Crystal record: V4PdZn (P4/mmm)

V4PdZn was derived from Ti4NiZn (P4/mmm) by replacing Ti by V, then replacing Ni by Pd.

Our DFT code relaxed the cell in r2SCAN, with our DFT code's soft PAW datasets, plane waves to 500 eV, Gaussian smearing of 0.1 eV. A copy was also relaxed with the hybrid HSE06 (our DFT code), PBEsol (our DFT code) and the machine-learned potential PET-OMat-S.

Computing times, on virtual CPUs of a shared AMD EPYC server
Method | k-points | One run
r2SCAN (our DFT code) | 15×15×3 | 38 s on 1 CPU
PBEsol (our DFT code) | 15×15×3 | 25 s on 1 CPU
rSCAN (VASP) | 15×15×3 | not given
HSE06 (our DFT code) | 12×12×3 | 38 s on 4 CPUs
PET-OMat-S | n/a | under 1 s on 1 CPU
PBEsol+DMFT (w2dynamics) | 20×20×4 | not given
One run is the wall time to compute the 6-atom cell from scratch, at fixed geometry with those k-points, plus any analysis of its bands, orbitals and charges, which differs between methods. DMFT's k-points and times are for primitive cells, which can have fewer atoms, and one run covers its bands and all the iterations of its loop.

A machine-learned potential finds that this structure, once disturbed, distorts and gains at least 28 meV per atom. HSE06 tends to make a metal's bands too wide and its moments too large, so a GGA is often nearer to measurement. The density of states is a broadened average over interpolated bands, and can be 20% or more from the value at the Fermi level itself.

Property | r2SCAN | HSE06 | PBEsol | PET-OMat-S
Formation energy (eV/atom) | −0.072 | −0.098 | −0.060 | −0.056
Volume per atom (Å³) | 13.63 | 13.55 | 13.37 | 13.89
Density of states at E_F (states/eV per atom) | 0.98 | 0.68 | 1.06 | n/a
Highest phonon at Γ (cm⁻¹) | 311 | 321 | 312 | 289

It has no band gap in r2SCAN, and the states at the Fermi level are mainly V d. It has none in HSE06 either. Dynamical mean-field theory (PBEsol+DMFT in w2dynamics; U = 5.1 eV and J = 0.7 eV on Pd d; U = 4.9 eV and J = 0.64 eV on V d) describes the paramagnet at 600 K. Such results depend on U and J. The paramagnet is a Fermi liquid. It has a mass enhancement of 1.4 and no large unscreened d moment.

At 0 K, r2SCAN finds no imaginary vibration at the zone centre, though PBEsol finds it unstable against strain.

The crystal is tetragonal (P4/mmm). Its primitive cell in JSON:
{"lattice_angstrom": [[2.5736, 0.0, 0.0], [0.0, 2.5736, 0.0], [0.0, 0.0, 12.3453]], "species": ["V", "V", "V", "V", "Pd", "Zn"], "fractional": [[0.0, 0.0, 0.3312], [0.0, 0.0, 0.6688], [0.5, 0.5, 0.1646], [0.5, 0.5, 0.8354], [0.0, 0.0, 0.0], [0.5, 0.5, 0.5]]}